Computed properties of Re4S3Se4Te (Cm)

Re4S3Se4Te was modelled from Mo4S3Se4Te (Cm; itself made from MoS2 by substitution) by replacing Mo by Re.

r2SCAN+D3(BJ): meta-GGA DFT (VASP), gave the structure
PBE+D3(BJ): plane-wave DFT (VASP), relaxed for itself

Computing times, on virtual CPUs of a shared server
Method | k-points | One run
r2SCAN+D3(BJ) (VASP) | 10×6×10 | 4.7 min on 12 CPUs
PBE+D3(BJ) (VASP) | 10×6×10 | 4.5 min on 6 CPUs
One run is the wall time to compute the 12-atom cell from scratch, at fixed geometry with those k-points, plus any analysis of its bands, orbitals and charges, which differs between methods.

A machine-learned potential finds that this structure, once disturbed, distorts and gains at least 12 meV per atom. The density of states is a broadened average over interpolated bands, and can be 20% or more from the value at the Fermi level itself. The formation energy's elemental references include the S8 molecule.

Property | Method and value
Formation energy (eV/atom) | PBE+D3(BJ) gives −0.257
Volume per atom (Å³) | r2SCAN+D3(BJ) gives 19.94, PBE+D3(BJ) gives 19.30
Density of states within 0.4 eV of E_F (states/eV per atom) | r2SCAN+D3(BJ) gives 0.28, PBE+D3(BJ) gives 0.30

It has no band gap in r2SCAN+D3(BJ), and the states at the Fermi level are mainly Re d.

The crystal is monoclinic (Cm). Its primitive cell in POSCAR format:
Re4S3Se4Te
1.0
-3.1261 0 0
0 -1.3081 -5.7864
1.563 -11.9544 5.6439
S Se Re Te
3 4 4 1
Direct
0.6828 0.3294 0.3656
0.3037 0.6386 0.6075
0.1935 0.8548 0.387
0.8128 0.1671 0.6257
0.5727 0.2217 0.1454
0.4404 0.7826 0.8809
0.0619 0.7221 0.1238
0.6313 0.9249 0.2626
0.868 0.5876 0.736
0.1317 0.5007 0.2633
0.3678 0.9835 0.7356
0.9333 0.2871 0.8667